Cs4SnWCl12 (P4/mmm)

Cs4SnWCl12 was built from Cs2PbCl6 (Fm-3m) by replacing 50% of the Pb by Sn in an ordered pattern, then replacing Pb by W.

Method
GPAW relaxed the cell in PBEsol, with GPAW's PBE PAW data sets, plane waves to 550 eV, Gaussian smearing of 0.02 eV. A copy was also relaxed with the machine-learned potential PET-MAD-S 1.6.

Computing times, on virtual CPUs of a shared server
Method | k-points | One run
PBEsol (GPAW) | 3×3×2 | 4.5 min on 2 CPUs
r2SCAN (VASP) | 3×3×2 | not given
PET-MAD-S 1.6 | n/a | under 1 s on 1 CPU
One run is the wall time to compute the 18-atom cell from scratch, at fixed geometry with those k-points, plus any analysis of its bands, orbitals and charges, which differs between methods.

Structure
The crystal is tetragonal, P4/mmm (No. 123), with a = 7.226 Å, c = 10.268 Å. Its sites are Cl 4k (0.268, 0.268, 1/2), 4j (0.240, 0.240, 0), 2g (0, 0, 0.2395), 2h (1/2, 1/2, 0.2701); Cs 4i (0, 1/2, 0.2508); Sn 1a (0, 0, 0); W 1d (1/2, 1/2, 1/2). Sn has 6 Cl at 2.46 Å; W has 6 Cl at 2.36 to 2.37 Å.

Properties
Property | PBEsol | PET-MAD-S 1.6
Formation energy (eV/atom) | −1.530 | −1.713
Volume per atom (Å³) | 29.79 | 30.79
Bulk modulus (GPa) | n/a | 11

It has no band gap in PBEsol. Local-orbital PBE in the program CP2K disagrees on the volume per atom, giving 33.53 Å³.

Stability
At 0 K, PET-MAD-S 1.6 finds no imaginary vibration in a supercell of 72 atoms.